Tetragonal Hf3VO8 from first principles

This crystal was modelled from Hf3TiO8 (P-4m2; itself made from HfO2 by substitution) by replacing Ti by V.

Method
The geometry is from PBEsol (GPAW, 800 eV cutoff) under symmetry constraints. Values from the machine-learned potential PET-OMat-S and PBE (our DFT code) follow a separate relaxation.

Computing times, on virtual CPUs of a shared Intel Xeon (Granite Rapids) server
Method | k-points | One run
PBEsol (GPAW) | 9×9×3 | not given
PBE (our DFT code) | 9×9×3 | 82 s on 2 CPUs
r2SCAN (VASP) | 9×9×3 | not given
HSE06 (our DFT code) | 5×5×2 | 4.3 min on 4 CPUs
PET-OMat-S | n/a | under 1 s on 1 CPU
One run is the wall time to compute the 12-atom cell from scratch, at fixed geometry with those k-points, plus any analysis of its bands, orbitals and charges, which differs between methods.

A machine-learned potential finds that this structure, once disturbed, distorts and gains at least 28 meV per atom. PBEsol often misses the gap of magnetic compounds like this one. The spins were started parallel, and another order may lie lower.

Structure
The crystal is tetragonal (P-4m2). Its primitive cell in extended XYZ format, in Å:
12
Lattice="3.5178 0 0 0 3.5178 0 0 0 10.1676" pbc="T T T"
O 0 1.759 1.059
O 1.759 0 1.539
O 1.759 0 9.109
O 0 1.759 8.629
O 0 1.759 6.016
O 1.759 0 6.522
O 1.759 0 4.151
O 0 1.759 3.646
V 1.759 1.759 5.084
Hf 1.759 1.759 0
Hf 0 0 7.568
Hf 0 0 2.6

Hf has 8 O at 2.05 to 2.35 Å; V has 8 O at 1.99 to 2.27 Å.

Properties
Formation energy (eV/atom): PBEsol gives −3.131, PBE gives −3.033
Spin moment per atom (μB): PBEsol gives 0.08, PBE gives 0.08
Volume per atom (Å³): PBEsol gives 10.49, PET-OMat-S gives 10.88, PBE gives 10.94

It has no band gap in PBEsol.

Stability
At 0 K, PET-OMat-S finds it unstable, with imaginary vibration at the zone centre (down to 82i cm⁻¹).